Orthorhombic HfNbVTiO8 from first principles

HfNbVTiO8 was derived from HfNb2TiO8 (Pmmm; itself made from NbO2 by substitution) by replacing 50% of the Nb by V in an ordered pattern.

Structure relaxed by PBEsol in the program VASP. Also run on that structure: r2SCAN (our DFT code). Relaxed separately: the machine-learned potential MACE-MPA-0.

Computing times, on virtual CPUs of a shared Intel Xeon (Granite Rapids) server
Method | k-points | One run
PBEsol (VASP) | 10×4×4 | not given
r2SCAN (our DFT code) | 10×4×4 | 3.7 min on 2 CPUs
HSE06 (our DFT code) | 5×3×3 | 7.4 min on 2 CPUs
MACE-MPA-0 | n/a | under 1 s on 1 CPU
One run is the wall time to compute the 12-atom cell from scratch, at fixed geometry with those k-points, plus any analysis of its bands, orbitals and charges, which differs between methods.

A machine-learned potential finds that this structure, once disturbed, distorts and gains at least 6 meV per atom. The density of states is a broadened average over interpolated bands, and can be 20% or more from the value at the Fermi level itself. The spins were started parallel, and another order may lie lower.

{"space_group": "Pmmm (No. 47)", "abc_angstrom": [3.036, 6.603, 6.628], "angles": [90, 90, 90], "sites": [["O", "2m", 0, 0.3014, 0], ["O", "2t", 0.5, 0.5, 0.2935], ["O", "2n", 0, 0.1862, 0.5], ["O", "2s", 0.5, 0, 0.1996], ["Ti", "1d", 0.5, 0, 0.5], ["V", "1f", 0.5, 0.5, 0], ["Nb", "1a", 0, 0, 0], ["Hf", "1g", 0, 0.5, 0.5]]}

Property | Method and value
Formation energy (eV/atom) | PBEsol gives −2.950
Spin moment per atom (μB) | PBEsol gives 0.14, r2SCAN gives 0.15
Volume per atom (Å³) | PBEsol gives 11.07, MACE-MPA-0 gives 11.69
Bulk modulus (GPa) | MACE-MPA-0 gives 192
Density of states within 0.4 eV of E_F (states/eV per atom) | PBEsol gives 0.39, r2SCAN gives 0.26

It has no band gap in PBEsol.

At 0 K, MACE-MPA-0 finds it unstable, with imaginary vibration at the zone centre (down to 169i cm⁻¹).